Trigonal SrPdAs2O6 from first principles

SrPdAs2O6 was derived from SrPdBi2O6 (R3) by replacing Bi by As.

Method
The geometry is from r2SCAN (VASP, 520 eV cutoff) under symmetry constraints. Single-point runs followed with the hybrid HSE06 (VASP). Values from PBEsol (VASP) and the machine-learned potential MACE-MPA-0 follow a separate relaxation.

Computing times, on virtual CPUs of a shared Intel Xeon server
Method | k-points | One run
r2SCAN (VASP) | 5×5×5 | 5.1 min on 1 CPU
PBEsol (VASP) | 5×5×5 | 2 min on 1 CPU
rSCAN (VASP) | 5×5×5 | 6 min on 1 CPU
DD-PBE0 (VASP) | 3×3×3 | 3.9 min on 8 CPUs
HSE06 (VASP) | 3×3×3 | 6.3 min on 8 CPUs
MACE-MPA-0 | n/a | under 1 s on 1 CPU
One run is the wall time to compute the 10-atom cell from scratch, at fixed geometry with those k-points, plus any analysis of its bands, orbitals and charges, which differs between methods. One run of DD-PBE0 (VASP) leaves out the run for its permittivity. Semilocal runs correct the energies, forces and stresses of HSE06 (VASP) for a coarse k-mesh, and a single run's time leaves them out.

An atom moved by 1.0 Å as the cell relaxed, so its bonds may not be those that it was built with. The cell's proportions changed by 23% as it relaxed. The HSE06 k-mesh is coarse, which can put its gap about 0.05 eV off.

Structure
{"space_group": "R3m (No. 160, hexagonal axes)", "abc_angstrom": [5.688, 5.688, 17.979], "angles": [90, 90, 120], "sites": [["O", "9b", 0.0418, 0.5209, 0.2745], ["O", "9b", 0.156, 0.3121, 0.136], ["Sr", "3a", 0, 0, 0.0234], ["Pd", "3a", 0, 0, 0.5285], ["As", "3a", 0, 0, 0.1925], ["As", "3a", 0, 0, 0.6695]]}

Sr has 6 O at 2.37 to 2.54 Å.

Properties
Property | r2SCAN | HSE06 | PBEsol | MACE-MPA-0
Band gap (eV) | 1.14 | 2.17 | 0.92 | n/a
Formation energy (eV/atom) | −1.328 | n/a | −1.261 | −1.356
Volume per atom (Å³) | 16.79 | n/a | 16.47 | 17.32
Bulk modulus (GPa) | 68 | n/a | 67 | 55
Harmonic-mean electron mass (m_e) | 1.037 | 0.972 | 0.930 | n/a
Harmonic-mean hole mass (m_e) | 5.53 | n/a | 5.90 | n/a
Shear modulus (GPa) | 24 | n/a | 23 | 17

In r2SCAN the gap is nearly direct; the valence edge is mainly O p and Pd d; the conduction edge is mainly Pd d and O p.

Stability
At 0 K, PBEsol finds no imaginary vibration at the zone centre.